Relaxed structures: N

In pure N at 3 GPa, every N atom was replaced by P or As. Each began in the structure of N, and the atoms and the lattice relaxed at 3 GPa within its symmetry.

N (Cmcm), at 3 GPa, relaxed in rev-vdW-DF2 (Quantum ESPRESSO):
{"group": "Cmcm", "cell": {"a": 4.317, "b": 5.437, "c": 5.225}, "sites": [["N", "8g", 0.1278, 0.1809, 0.75]]}

N (Cmcm), at 3 GPa, relaxed in optB86b-vdW (VASP):
{"group": "Cmcm", "cell": {"a": 4.274, "b": 5.412, "c": 5.186}, "sites": [["N", "8g", 0.13, 0.1786, 0.75]]}

N (Cmcm), at 3 GPa, relaxed in r2SCAN+rVV10 (VASP):
{"group": "Cmcm", "cell": {"a": 4.24, "b": 5.42, "c": 5.154}, "sites": [["N", "8g", 0.1304, 0.1727, 0.75]]}

N (Cmcm), at 3 GPa, relaxed in HSE06+D3(BJ) (VASP):
{"group": "Cmcm", "cell": {"a": 4.276, "b": 5.481, "c": 5.244}, "sites": [["N", "8g", 0.1288, 0.1776, 0.75]]}

N (Cmcm), at 3 GPa, relaxed in PBEsol+D3(BJ) (SIESTA):
{"group": "Cmcm", "cell": {"a": 4.285, "b": 5.239, "c": 5.093}, "sites": [["N", "8g", 0.1321, 0.1902, 0.75]]}

P (Fmmm), at 3 GPa, relaxed in r2SCAN+D3(BJ) (VASP) (doubtful):
{"group": "Fmmm", "cell": {"a": 4.804, "b": 4.813, "c": 4.818}, "sites": [["P", "8h", 0, 0.2357, 0]]}

P (Fmmm), at 3 GPa, relaxed in rev-vdW-DF2 (Quantum ESPRESSO) (doubtful: the k-mesh, or the interpolation on it, may be too coarse):
{"group": "Fmmm", "cell": {"a": 4.865, "b": 4.877, "c": 4.89}, "sites": [["P", "8h", 0, 0.2356, 0]]}

P (Fmmm), at 3 GPa, relaxed in optB86b-vdW (VASP) (doubtful: the k-mesh, or the interpolation on it, may be too coarse):
{"group": "Fmmm", "cell": {"a": 4.855, "b": 4.867, "c": 4.88}, "sites": [["P", "8h", 0, 0.2355, 0]]}

P (Fmmm), at 3 GPa, relaxed in r2SCAN+rVV10 (VASP) (doubtful: the k-mesh, or the interpolation on it, may be too coarse):
{"group": "Fmmm", "cell": {"a": 4.828, "b": 4.841, "c": 4.847}, "sites": [["P", "8h", 0, 0.2344, 0]]}
